Relaxed structures: InAs

Films of InAs with (11-20) faces were cut to different thicknesses. Each has the bulk's composition, and bare surfaces. The in-plane lattice was held at the bulk's, and all atoms relaxed.

The (11-20) surface of InAs (P63mc), 4.4 Å film, relaxed in PBE (GPAW):
8
Lattice="7.1578 0 0 0 7.5449 0 0 0 15.178" pbc="T T F"
As 4.609 1.175 6.239
As 1.03 6.37 6.239
In 7.029 0.962 7.26
In 3.45 6.583 7.26
In 3.45 2.811 7.918
In 7.029 4.734 7.918
As 1.03 2.598 8.939
As 4.609 4.947 8.939

The (11-20) surface of InAs (P63mc), 6.5 Å film, relaxed in PBE (GPAW):
12
Lattice="7.1578 0 0 0 7.5449 0 0 0 17.356" pbc="T T F"
As 4.499 1.437 6.261
As 0.92 6.108 6.261
In 6.993 0.877 6.896
In 3.414 6.668 6.896
In 3.76 2.416 8.678
As 1.014 2.517 8.678
As 4.593 5.028 8.678
In 0.182 5.129 8.678
In 6.993 0.877 10.46
In 3.414 6.668 10.46
As 4.499 1.437 11.095
As 0.92 6.108 11.095

The (11-20) surface of InAs (P63mc), 8.7 Å film, relaxed in PBE (GPAW):
16
Lattice="7.1578 0 0 0 7.5449 0 0 0 19.5341" pbc="T T F"
As 4.492 1.381 6.251
As 0.913 6.164 6.251
In 6.949 0.866 7.027
In 3.37 6.679 7.027
In 3.693 2.469 8.559
In 0.114 5.076 8.559
As 0.985 2.525 8.714
As 4.564 5.02 8.714
As 4.564 1.247 10.82
As 0.985 6.298 10.82
In 0.114 1.304 10.975
In 3.693 6.241 10.975
In 3.37 2.907 12.507
In 6.949 4.638 12.507
As 0.913 2.392 13.283
As 4.492 5.153 13.283
